Relaxed structures: Zn2GeSi2O8

In Zn2GeSi2O8, a fraction x of the Zn atoms was replaced by Mg. Every composition used one cell of 13 atoms with 2 of these sites, and the atoms and the lattice relaxed.

Zn2GeSi2O8 (C2/m), relaxed in PBEsol (VASP):
{"group": "C2/m", "cell": {"a": 12.609, "b": 2.953, "c": 9.478, "beta": 126.67}, "sites": [["Ge", "2a", 0, 0, 0], ["O", "4i", 0.0462, 0.5, 0.9057], ["O", "4i", 0.0877, 0, 0.7137], ["O", "4i", 0.1304, 0.5, 0.4571], ["O", "4i", 0.1645, 0, 0.1956], ["Si", "4i", 0.023, 0.5, 0.7151], ["Zn", "4i", 0.241, 0, 0.6437]]}

MgZnGeSi2O8 (Cm), relaxed in PBEsol (VASP):
{"group": "Cm", "cell": {"a": 12.341, "b": 2.957, "c": 9.399, "beta": 125.92}, "sites": [["Ge", "2a", 0.0002, 0, 0.0009], ["Mg", "2a", 0.261, 0.5, 0.3588], ["O", "2a", 0.0487, 0.5, 0.9063], ["O", "2a", 0.0911, 0, 0.7129], ["O", "2a", 0.1322, 0.5, 0.4521], ["O", "2a", 0.1614, 0, 0.198], ["O", "2a", 0.336, 0.5, 0.8024], ["O", "2a", 0.3718, 0, 0.541], ["O", "2a", 0.411, 0.5, 0.2932], ["O", "2a", 0.4459, 0, 0.0905], ["Si", "2a", 0.0247, 0.5, 0.7148], ["Si", "2a", 0.4756, 0, 0.2852], ["Zn", "2a", 0.2404, 0, 0.6438]]}
